Monoclinic HfMoSnS6 from first principles

HfMoSnS6 was derived from HfVSnS6 (Cm; itself made from SnS2 by substitution) by replacing V by Nb, then replacing Nb by Mo.

How was it computed?
VASP relaxed the cell in r2SCAN+D3(BJ), with PBE PAW potentials (S, Mo_sv, Sn_d, Hf_pv), a 450 eV cutoff, Gaussian smearing of 0.1 eV.

Computing times, on virtual CPUs of a shared Intel Xeon server
Method | k-points | One run
r2SCAN+D3(BJ) (VASP) | 8×8×4 | not given
r2SCAN+D3(BJ) (GPAW) | 8×8×4 | 6.9 min on 8 CPUs
r2SCAN+rVV10 (VASP) | 8×8×4 | not given
TM (VASP) | 8×8×4 | not given
PBEsol+DMFT (w2dynamics) | 10×10×4 | not given
One run is the wall time to compute the 9-atom cell from scratch, at fixed geometry with those k-points, plus any analysis of its bands, orbitals and charges, which differs between methods. DMFT's k-points and times are for primitive cells, which can have fewer atoms, and one run covers its bands and all the iterations of its loop.

A machine-learned potential finds that this structure, once disturbed, distorts and gains at least 18 meV per atom. The formation energy's elemental references include the S8 molecule. The density of states is a broadened average over interpolated bands, and can be 20% or more from the value at the Fermi level itself.

Where are the atoms?
The crystal is monoclinic (Cm). Its primitive cell in JSON:
{"lattice_angstrom": [[0.0, -3.5053, 0.0], [-6.5558, 1.7526, -0.1324], [2.3297, 0.0, -8.2034]], "species": ["S", "S", "S", "S", "S", "S", "Mo", "Sn", "Hf"], "fractional": [[0.1921, 0.3842, 0.1211], [0.7973, 0.5946, 0.8569], [0.8646, 0.7292, 0.495], [0.47, 0.94, 0.1913], [0.5247, 0.0494, 0.7967], [0.1525, 0.305, 0.5375], [0.3339, 0.6677, 0.685], [0.6718, 0.3436, 0.3256], [0.9932, 0.9863, 0.9909]]}

What does the calculation predict?
Property | r2SCAN+D3(BJ)
Formation energy (eV/atom) | −0.985
Volume per atom (Å³) | 21.07
Density of states at E_F (states/eV per atom) | 0.36

It has no band gap in r2SCAN+D3(BJ), and the states at the Fermi level are mainly Mo d and S p. The hybrid HSE06+D3(BJ) in the program VASP has no result, as it failed a test of convergence. Dynamical mean-field theory (PBEsol+DMFT in w2dynamics; U = 3.2 eV and J = 0.53 eV on Mo d; a static U of 3 eV on S p) describes the paramagnet at 600 K. Such results depend on U and J, and some true Mott insulators stay metals. The paramagnet is a Fermi liquid. It has a mass enhancement of 1.3 and no large unscreened d moment.